Relaxed structures: Zr3HfSe8

Sheets with different numbers of (001) layers were taken from layered Zr3HfSe8, stacked as in the bulk. Indices refer to the conventional cell of the ordered crystal (Pmm2). Each sheet stands free in vacuum, and its atoms and in-plane lattice relaxed.

A sheet of Zr3HfSe8 (Pmm2), 1 layer, relaxed in PBE+D3(BJ) (VASP):
12
Lattice="10.6263 0 0 0 3.7496 0 0 0 18.9521" pbc="T T F"
Se 2.644 1.875 6.453
Se 7.982 1.875 6.453
Zr 2.658 0 8.182
Zr 7.968 0 8.182
Se 0 0 8.679
Se 5.313 0 8.658
Se 2.646 1.875 10.294
Se 7.98 1.875 10.294
Hf 0 1.875 10.757
Zr 5.313 1.875 10.767
Se 0 0 12.466
Se 5.313 0 12.496

A sheet of Zr3HfSe8 (Pmm2), 2 layers, relaxed in PBE+D3(BJ) (VASP):
24
Lattice="10.6667 0 0 0 3.7435 0 0 0 26.6972" pbc="T T F"
Se 2.655 1.872 6.449
Se 8.012 1.872 6.449
Zr 2.669 0 8.182
Zr 7.998 0 8.182
Se 0 0 8.634
Se 5.333 0 8.615
Se 2.656 1.872 10.291
Se 8.011 1.872 10.291
Hf 0 1.872 10.703
Zr 5.333 1.872 10.717
Se 0 0 12.412
Se 5.333 0 12.444
Se 2.662 1.872 14.251
Se 8.005 1.872 14.251
Zr 2.669 0 15.981
Zr 7.998 0 15.981
Se 0 0 16.423
Se 5.333 0 16.407
Se 2.656 1.872 18.083
Se 8.01 1.872 18.083
Hf 0 1.872 18.501
Zr 5.333 1.872 18.514
Se 0 0 20.213
Se 5.333 0 20.246
